Relaxed structures: SnSi7C8

In SnSi7C8, every Sn atom was replaced by Ge, Zr, Nb or Ta. Each began in the structure of SnSi7C8, and the atoms and the lattice relaxed within its symmetry.

ZrSi7C8 (P3m1), unstable to distortion according to a learned potential, relaxed in PBE (VASP):
{"group": "P3m1", "cell": {"a": 3.141, "c": 20.922}, "sites": [["C", "1a", 0, 0, 0.007], ["C", "1a", 0, 0, 0.2484], ["C", "1a", 0, 0, 0.4895], ["C", "1a", 0, 0, 0.7669], ["C", "1b", "1/3", "2/3", 0.1273], ["C", "1b", "1/3", "2/3", 0.6096], ["C", "1c", "2/3", "1/3", 0.3687], ["C", "1c", "2/3", "1/3", 0.886], ["Si", "1a", 0, 0, 0.0981], ["Si", "1a", 0, 0, 0.3395], ["Si", "1a", 0, 0, 0.5812], ["Si", "1a", 0, 0, 0.8565], ["Si", "1b", "1/3", "2/3", 0.2188], ["Si", "1c", "2/3", "1/3", 0.4601], ["Si", "1c", "2/3", "1/3", 0.9773], ["Zr", "1b", "1/3", "2/3", 0.7171]]}
